Relaxed structures: Ti6Bi2P

Films of Ti6Bi2P with (10-10) faces were cut to different thicknesses. Each has the bulk's composition, and bare surfaces. Indices refer to the conventional cell of the ordered crystal (P-62m). The in-plane lattice was held at the bulk's, and all atoms relaxed.

Ti6Bi2P (P-62m), relaxed in r2SCAN+D3(BJ):
{"group": "P-62m", "cell": {"a": 7.186, "c": 3.582}, "sites": [["Bi", "2c", "1/3", "2/3", 0], ["P", "1b", 0, 0, 0.5], ["Ti", "3f", 0, 0.7667, 0], ["Ti", "3g", 0, 0.362, 0.5]]}

The (10-10) surface of Ti6Bi2P (P-62m), 6.3 Å film, relaxed in r2SCAN:
9
Lattice="7.2305 0 0 0 3.6168 0 0 0 17.4807" pbc="T T F"
Bi 0.048 0 6.486
Ti 4.973 1.808 6.695
Ti 2.778 0 7.255
Ti 5.267 0 8.74
Ti 0.911 1.808 8.74
P 3.53 1.808 8.74
Ti 2.778 0 10.226
Ti 4.973 1.808 10.786
Bi 0.048 0 10.995

The (10-10) surface of Ti6Bi2P (P-62m), 6.3 Å film, relaxed in PBEsol:
9
Lattice="7.2372 0 0 0 3.5124 0 0 0 17.4807" pbc="T T F"
Bi 0.045 0 6.482
Ti 4.946 1.756 6.69
Ti 2.769 0 7.253
Ti 5.297 0 8.74
Ti 0.959 1.756 8.74
P 3.555 1.756 8.74
Ti 2.769 0 10.228
Ti 4.946 1.756 10.79
Bi 0.045 0 10.999

The (10-10) surface of Ti6Bi2P (P-62m), 6.3 Å film, relaxed in r2SCAN+D3(BJ):
9
Lattice="7.1849 0 0 0 3.5824 0 0 0 17.4807" pbc="T T F"
Bi 0.05 0 6.472
Ti 4.933 1.791 6.681
Ti 2.758 0 7.245
Ti 5.252 0 8.74
Ti 0.902 1.791 8.74
P 3.513 1.791 8.74
Ti 2.758 0 10.236
Ti 4.933 1.791 10.8
Bi 0.05 0 11.008

The (10-10) surface of Ti6Bi2P (P-62m), 12.5 Å film, relaxed in r2SCAN:
18
Lattice="7.2305 0 0 0 3.6168 0 0 0 23.7483" pbc="T T F"
Bi 0.038 0 6.489
Ti 4.959 1.808 6.708
Ti 2.793 0 7.264
Ti 5.272 0 8.745
Ti 0.964 1.808 8.691
P 3.572 1.808 8.763
Ti 2.767 0 10.206
Bi 0.003 0 10.82
Ti 4.937 1.808 11.026
Ti 1.322 1.808 12.722
Bi 3.619 0 12.929
Ti 6.383 0 13.542
Ti 1.657 0 15.003
P 7.187 1.808 14.986
Ti 4.579 1.808 15.057
Ti 6.409 0 16.485
Ti 1.344 1.808 17.041
Bi 3.653 0 17.26

The (10-10) surface of Ti6Bi2P (P-62m), 12.5 Å film, relaxed in PBEsol:
18
Lattice="7.2372 0 0 0 3.5124 0 0 0 23.7483" pbc="T T F"
Bi 0.035 0 6.48
Ti 4.936 1.756 6.72
Ti 2.781 0 7.283
Ti 5.3 0 8.739
Ti 0.995 1.756 8.691
P 3.586 1.756 8.783
Ti 2.759 0 10.229
Bi 0.003 0 10.815
Ti 4.934 1.756 11.012
Ti 1.315 1.756 12.736
Bi 3.622 0 12.933
Ti 6.377 0 13.519
Ti 1.682 0 15.009
P 7.204 1.756 14.965
Ti 4.614 1.756 15.057
Ti 6.4 0 16.466
Ti 1.318 1.756 17.029
Bi 3.653 0 17.269

The (10-10) surface of Ti6Bi2P (P-62m), 12.5 Å film, relaxed in r2SCAN+D3(BJ):
18
Lattice="7.1849 0 0 0 3.5824 0 0 0 23.7483" pbc="T T F"
Bi 0.04 0 6.49
Ti 4.92 1.791 6.711
Ti 2.77 0 7.273
Ti 0.95 1.791 8.706
Ti 5.252 0 8.752
P 3.551 1.791 8.776
Ti 2.749 0 10.221
Bi 0.004 0 10.824
Ti 4.91 1.791 11.034
Ti 1.318 1.791 12.714
Bi 3.597 0 12.924
Ti 6.341 0 13.528
Ti 1.66 0 14.997
Ti 4.542 1.791 15.042
P 7.144 1.791 14.972
Ti 6.363 0 16.475
Ti 1.328 1.791 17.037
Bi 3.632 0 17.258

The (10-10) surface of Ti6Bi2P (P-62m), 18.8 Å film, relaxed in r2SCAN:
27
Lattice="7.2305 0 0 0 3.6168 0 0 0 30.0159" pbc="T T F"
Bi 0.043 0 6.494
Ti 4.964 1.808 6.711
Ti 2.797 0 7.263
Ti 5.277 0 8.749
Ti 0.964 1.808 8.697
P 3.574 1.808 8.763
Ti 2.769 0 10.206
Bi 0.007 0 10.827
Ti 4.936 1.808 11.028
Ti 1.304 1.808 12.746
Bi 3.61 0 12.926
Ti 6.389 0 13.55
Ti 1.666 0 15.008
Ti 4.615 1.808 15.008
P 7.219 1.808 15.008
Ti 6.389 0 16.466
Bi 3.61 0 17.09
Ti 1.304 1.808 17.27
Ti 4.936 1.808 18.988
Bi 0.007 0 19.189
Ti 2.769 0 19.81
Ti 5.277 0 21.267
Ti 0.964 1.808 21.319
P 3.574 1.808 21.253
Ti 2.797 0 22.753
Ti 4.964 1.808 23.305
Bi 0.043 0 23.522

The (10-10) surface of Ti6Bi2P (P-62m), 18.8 Å film, relaxed in PBEsol:
27
Lattice="7.2372 0 0 0 3.5124 0 0 0 30.0159" pbc="T T F"
Bi 0.036 0 6.482
Ti 4.937 1.756 6.721
Ti 2.78 0 7.28
Ti 5.303 0 8.743
Ti 0.993 1.756 8.699
P 3.586 1.756 8.782
Ti 2.76 0 10.228
Bi 0.006 0 10.825
Ti 4.935 1.756 11.007
Ti 1.296 1.756 12.765
Bi 3.618 0 12.928
Ti 6.39 0 13.534
Ti 1.688 0 15.008
Ti 4.65 1.756 15.008
P 7.229 1.756 15.008
Ti 6.39 0 16.482
Bi 3.618 0 17.088
Ti 1.296 1.756 17.251
Ti 4.935 1.756 19.009
Bi 0.006 0 19.191
Ti 2.76 0 19.788
P 3.586 1.756 21.234
Ti 5.303 0 21.273
Ti 0.993 1.756 21.317
Ti 2.78 0 22.736
Ti 4.937 1.756 23.295
Bi 0.036 0 23.534

The (10-10) surface of Ti6Bi2P (P-62m), 18.8 Å film, relaxed in r2SCAN+D3(BJ):
27
Lattice="7.1849 0 0 0 3.5824 0 0 0 30.0159" pbc="T T F"
Bi 0.045 0 6.513
Ti 4.925 1.791 6.732
Ti 2.774 0 7.291
Ti 0.95 1.791 8.729
Ti 5.258 0 8.773
P 3.554 1.791 8.795
Ti 2.751 0 10.239
Bi 0.008 0 10.849
Ti 4.91 1.791 11.055
Ti 1.299 1.791 12.754
Bi 3.587 0 12.938
Ti 6.344 0 13.55
Ti 1.663 0 15.008
Ti 4.577 1.791 15.008
P 7.171 1.791 15.008
Ti 6.344 0 16.465
Bi 3.587 0 17.078
Ti 1.299 1.791 17.262
Ti 4.91 1.791 18.961
Bi 0.008 0 19.167
Ti 2.751 0 19.777
Ti 5.258 0 21.243
P 3.554 1.791 21.221
Ti 0.95 1.791 21.286
Ti 2.774 0 22.725
Ti 4.925 1.791 23.284
Bi 0.045 0 23.502
